Relaxed structures: Sr3Ru2Se7

In Sr3Ru2Se7, every Ru atom was replaced by V, Zr or Mo. Each began in the structure of Sr3Ru2Se7, and the atoms and the lattice relaxed within its symmetry.

Sr3Ru2Se7 (I4/mmm), unstable to distortion according to a learned potential, relaxed in GAM (VASP):
{"group": "I4/mmm", "cell": {"a": 4.689, "c": 28.992}, "sites": [["Ru", "4e", 0, 0, 0.3769], ["Se", "2b", 0, 0, 0.5], ["Se", "4e", 0, 0, 0.2941], ["Se", "8g", 0, 0.5, 0.0956], ["Sr", "2a", 0, 0, 0], ["Sr", "4e", 0, 0, 0.1792]]}

Sr3V2Se7 (I4/mmm), spin-polarized, unstable to distortion according to a learned potential, relaxed in GAM (VASP):
{"group": "I4/mmm", "cell": {"a": 4.825, "c": 28.146}, "sites": [["Se", "2b", 0, 0, 0.5], ["Se", "4e", 0, 0, 0.296], ["Se", "8g", 0, 0.5, 0.0989], ["Sr", "2a", 0, 0, 0], ["Sr", "4e", 0, 0, 0.1837], ["V", "4e", 0, 0, 0.3844]]}

Sr3Zr2Se7 (I4/mmm), unstable to distortion according to a learned potential, relaxed in PBEsol (VASP):
{"group": "I4/mmm", "cell": {"a": 5.156, "c": 25.515}, "sites": [["Se", "2b", 0, 0, 0.5], ["Se", "4e", 0, 0, 0.2939], ["Se", "8g", 0, 0.5, 0.0973], ["Sr", "2a", 0, 0, 0], ["Sr", "4e", 0, 0, 0.1766], ["Zr", "4e", 0, 0, 0.3945]]}

Sr3Zr2Se7 (I4/mmm), unstable to distortion according to a learned potential, relaxed in GAM (VASP):
{"group": "I4/mmm", "cell": {"a": 5.273, "c": 26.238}, "sites": [["Se", "2b", 0, 0, 0.5], ["Se", "4e", 0, 0, 0.2949], ["Se", "8g", 0, 0.5, 0.0991], ["Sr", "2a", 0, 0, 0], ["Sr", "4e", 0, 0, 0.1784], ["Zr", "4e", 0, 0, 0.3939]]}

Sr3Mo2Se7 (I4/mmm), spin-polarized, unstable to distortion according to a learned potential, relaxed in PBEsol (VASP):
{"group": "I4/mmm", "cell": {"a": 4.856, "c": 25.923}, "sites": [["Mo", "4e", 0, 0, 0.3913], ["Se", "2b", 0, 0, 0.5], ["Se", "4e", 0, 0, 0.2953], ["Se", "8g", 0, 0.5, 0.0955], ["Sr", "2a", 0, 0, 0], ["Sr", "4e", 0, 0, 0.1784]]}

Sr3Mo2Se7 (I4/mmm), spin-polarized, unstable to distortion according to a learned potential, relaxed in GAM (VASP):
{"group": "I4/mmm", "cell": {"a": 5.073, "c": 26.162}, "sites": [["Mo", "4e", 0, 0, 0.3826], ["Se", "2b", 0, 0, 0.5], ["Se", "4e", 0, 0, 0.2905], ["Se", "8g", 0, 0.5, 0.0926], ["Sr", "2a", 0, 0, 0], ["Sr", "4e", 0, 0, 0.1698]]}

Sr3Zr2Se7 (I4/mmm), held on the lattice of Sr3Ru2Se7, relaxed in r2SCAN (VASP):
{"group": "I4/mmm", "cell": {"a": 4.669, "c": 27.212}, "sites": [["Se", "2b", 0, 0, 0.5], ["Se", "4e", 0, 0, 0.2894], ["Se", "8g", 0, 0.5, 0.0916], ["Sr", "2a", 0, 0, 0], ["Sr", "4e", 0, 0, 0.1787], ["Zr", "4e", 0, 0, 0.3821]]}

Sr3Zr2Se7 (I4/mmm), held on the lattice of Sr3Ru2Se7, relaxed in PBEsol (VASP):
{"group": "I4/mmm", "cell": {"a": 4.626, "c": 26.498}, "sites": [["Se", "2b", 0, 0, 0.5], ["Se", "4e", 0, 0, 0.2874], ["Se", "8g", 0, 0.5, 0.0887], ["Sr", "2a", 0, 0, 0], ["Sr", "4e", 0, 0, 0.1762], ["Zr", "4e", 0, 0, 0.3814]]}

Sr3Zr2Se7 (I4/mmm), held on the lattice of Sr3Ru2Se7, relaxed in GAM (VASP):
{"group": "I4/mmm", "cell": {"a": 4.689, "c": 28.982}, "sites": [["Se", "2b", 0, 0, 0.5], ["Se", "4e", 0, 0, 0.2891], ["Se", "8g", 0, 0.5, 0.0964], ["Sr", "2a", 0, 0, 0], ["Sr", "4e", 0, 0, 0.1809], ["Zr", "4e", 0, 0, 0.3766]]}
